Relaxed structures: PbZrO3

Hydrostatic pressure was applied to PbZrO3. The atoms and the lattice relaxed at each pressure.

PbZrO3 (P21/m), relaxed in r2SCAN+rVV10 (our DFT code):
{"group": "P2_1/m", "cell": {"a": 5.6, "b": 3.464, "c": 7.136, "beta": 96.25}, "sites": [["O", "2e", 0.0541, 0.25, 0.6269], ["O", "2e", 0.3393, 0.75, 0.8851], ["O", "2e", 0.463, 0.75, 0.3617], ["Pb", "2e", 0.2569, 0.25, 0.0854], ["Zr", "2e", 0.2573, 0.75, 0.5845]]}

PbZrO3 (P21/m), relaxed in BLYP (SIESTA):
{"group": "P2_1/m", "cell": {"a": 5.818, "b": 3.631, "c": 7.299, "beta": 95.32}, "sites": [["O", "2e", 0.0709, 0.25, 0.6131], ["O", "2e", 0.3298, 0.75, 0.8799], ["O", "2e", 0.4459, 0.75, 0.3622], ["Pb", "2e", 0.2654, 0.25, 0.0932], ["Zr", "2e", 0.2522, 0.75, 0.583]]}

PbZrO3 (P21/m), at 4 GPa, relaxed in r2SCAN (our DFT code):
{"group": "P2_1/m", "cell": {"a": 5.559, "b": 3.442, "c": 7.09, "beta": 96.08}, "sites": [["O", "2e", 0.0503, 0.25, 0.6292], ["O", "2e", 0.3384, 0.75, 0.8863], ["O", "2e", 0.4652, 0.75, 0.3613], ["Pb", "2e", 0.2549, 0.25, 0.0872], ["Zr", "2e", 0.2572, 0.75, 0.5856]]}

PbZrO3 (P21/m), at 4 GPa, relaxed in PBEsol (our DFT code):
{"group": "P2_1/m", "cell": {"a": 5.505, "b": 3.413, "c": 7.073, "beta": 95.85}, "sites": [["O", "2e", 0.0448, 0.25, 0.6309], ["O", "2e", 0.3341, 0.75, 0.8863], ["O", "2e", 0.4691, 0.75, 0.3618], ["Pb", "2e", 0.2529, 0.25, 0.0908], ["Zr", "2e", 0.2568, 0.75, 0.5864]]}

PbZrO3 (P21/m), at 4 GPa, relaxed in r2SCAN+rVV10 (our DFT code):
{"group": "P2_1/m", "cell": {"a": 5.534, "b": 3.427, "c": 7.057, "beta": 95.96}, "sites": [["O", "2e", 0.0475, 0.25, 0.6312], ["O", "2e", 0.3378, 0.75, 0.8873], ["O", "2e", 0.4669, 0.75, 0.3608], ["Pb", "2e", 0.2532, 0.25, 0.0887], ["Zr", "2e", 0.2572, 0.75, 0.5865]]}

PbZrO3 (P21/m), at 4 GPa, relaxed in BLYP (SIESTA):
{"group": "P2_1/m", "cell": {"a": 5.643, "b": 3.536, "c": 7.278, "beta": 93.89}, "sites": [["O", "2e", 0.0489, 0.25, 0.6239], ["O", "2e", 0.3201, 0.75, 0.8844], ["O", "2e", 0.4648, 0.75, 0.3645], ["Pb", "2e", 0.2588, 0.25, 0.1007], ["Zr", "2e", 0.2534, 0.75, 0.5881]]}

PbZrO3 (P21/m), at 8 GPa, relaxed in r2SCAN (our DFT code):
{"group": "P2_1/m", "cell": {"a": 5.503, "b": 3.41, "c": 7.016, "beta": 95.89}, "sites": [["O", "2e", 0.0452, 0.25, 0.6328], ["O", "2e", 0.3373, 0.75, 0.8881], ["O", "2e", 0.4681, 0.75, 0.3604], ["Pb", "2e", 0.2516, 0.25, 0.0899], ["Zr", "2e", 0.2571, 0.75, 0.5872]]}

PbZrO3 (P21/m), at 8 GPa, relaxed in PBEsol (our DFT code):
{"group": "P2_1/m", "cell": {"a": 5.454, "b": 3.384, "c": 6.996, "beta": 95.68}, "sites": [["O", "2e", 0.0407, 0.25, 0.6342], ["O", "2e", 0.3335, 0.75, 0.8882], ["O", "2e", 0.471, 0.75, 0.3606], ["Pb", "2e", 0.2496, 0.25, 0.0933], ["Zr", "2e", 0.2567, 0.75, 0.588]]}

PbZrO3 (P21/m), at 8 GPa, relaxed in r2SCAN+rVV10 (our DFT code):
{"group": "P2_1/m", "cell": {"a": 5.484, "b": 3.398, "c": 6.985, "beta": 95.85}, "sites": [["O", "2e", 0.0434, 0.25, 0.6344], ["O", "2e", 0.3372, 0.75, 0.889], ["O", "2e", 0.469, 0.75, 0.3597], ["Pb", "2e", 0.2501, 0.25, 0.0908], ["Zr", "2e", 0.2571, 0.75, 0.5879]]}

PbZrO3 (P21/m), at 8 GPa, relaxed in BLYP (SIESTA):
{"group": "P2_1/m", "cell": {"a": 5.555, "b": 3.49, "c": 7.215, "beta": 93.31}, "sites": [["O", "2e", 0.038, 0.25, 0.6288], ["O", "2e", 0.314, 0.75, 0.887], ["O", "2e", 0.4731, 0.75, 0.3644], ["Pb", "2e", 0.2549, 0.25, 0.105], ["Zr", "2e", 0.2533, 0.75, 0.5904]]}

PbZrO3 (P21/m), at 12 GPa, relaxed in r2SCAN (our DFT code):
{"group": "P2_1/m", "cell": {"a": 5.459, "b": 3.383, "c": 6.948, "beta": 95.81}, "sites": [["O", "2e", 0.0418, 0.25, 0.6356], ["O", "2e", 0.3369, 0.75, 0.8897], ["O", "2e", 0.4697, 0.75, 0.3593], ["Pb", "2e", 0.2487, 0.25, 0.0917], ["Zr", "2e", 0.2571, 0.75, 0.5885]]}

PbZrO3 (P21/m), at 12 GPa, relaxed in PBEsol (our DFT code):
{"group": "P2_1/m", "cell": {"a": 5.41, "b": 3.358, "c": 6.929, "beta": 95.6}, "sites": [["O", "2e", 0.0376, 0.25, 0.637], ["O", "2e", 0.333, 0.75, 0.8898], ["O", "2e", 0.4723, 0.75, 0.3594], ["Pb", "2e", 0.2467, 0.25, 0.0952], ["Zr", "2e", 0.2567, 0.75, 0.5892]]}

PbZrO3 (P21/m), at 12 GPa, relaxed in r2SCAN+rVV10 (our DFT code):
{"group": "P2_1/m", "cell": {"a": 5.443, "b": 3.373, "c": 6.92, "beta": 95.81}, "sites": [["O", "2e", 0.0405, 0.25, 0.637], ["O", "2e", 0.337, 0.75, 0.8904], ["O", "2e", 0.4702, 0.75, 0.3586], ["Pb", "2e", 0.2474, 0.25, 0.0924], ["Zr", "2e", 0.2571, 0.75, 0.589]]}

PbZrO3 (P21/m), at 12 GPa, relaxed in BLYP (SIESTA):
{"group": "P2_1/m", "cell": {"a": 5.495, "b": 3.456, "c": 7.159, "beta": 93.03}, "sites": [["O", "2e", 0.0314, 0.25, 0.6319], ["O", "2e", 0.3099, 0.75, 0.8886], ["O", "2e", 0.4775, 0.75, 0.3639], ["Pb", "2e", 0.2521, 0.25, 0.108], ["Zr", "2e", 0.2531, 0.75, 0.5919]]}

PbZrO3 (P21/m), at 16 GPa, relaxed in r2SCAN (our DFT code):
{"group": "P2_1/m", "cell": {"a": 5.422, "b": 3.361, "c": 6.887, "beta": 95.8}, "sites": [["O", "2e", 0.0396, 0.25, 0.6379], ["O", "2e", 0.3369, 0.75, 0.891], ["O", "2e", 0.4706, 0.75, 0.3582], ["Pb", "2e", 0.2463, 0.25, 0.093], ["Zr", "2e", 0.2571, 0.75, 0.5894]]}

PbZrO3 (P21/m), at 16 GPa, relaxed in PBEsol (our DFT code):
{"group": "P2_1/m", "cell": {"a": 5.376, "b": 3.337, "c": 6.867, "beta": 95.67}, "sites": [["O", "2e", 0.0358, 0.25, 0.6392], ["O", "2e", 0.3339, 0.75, 0.891], ["O", "2e", 0.4725, 0.75, 0.3582], ["Pb", "2e", 0.244, 0.25, 0.0961], ["Zr", "2e", 0.2569, 0.75, 0.59]]}

PbZrO3 (P21/m), at 16 GPa, relaxed in r2SCAN+rVV10 (our DFT code):
{"group": "P2_1/m", "cell": {"a": 5.408, "b": 3.352, "c": 6.857, "beta": 95.82}, "sites": [["O", "2e", 0.0386, 0.25, 0.6392], ["O", "2e", 0.3371, 0.75, 0.8918], ["O", "2e", 0.4709, 0.75, 0.3575], ["Pb", "2e", 0.2449, 0.25, 0.0936], ["Zr", "2e", 0.2572, 0.75, 0.5898]]}

PbZrO3 (P21/m), at 16 GPa, relaxed in BLYP (SIESTA):
{"group": "P2_1/m", "cell": {"a": 5.45, "b": 3.429, "c": 7.096, "beta": 93.07}, "sites": [["O", "2e", 0.0283, 0.25, 0.6343], ["O", "2e", 0.3095, 0.75, 0.8898], ["O", "2e", 0.4792, 0.75, 0.3628], ["Pb", "2e", 0.2496, 0.25, 0.1091], ["Zr", "2e", 0.2534, 0.75, 0.5929]]}
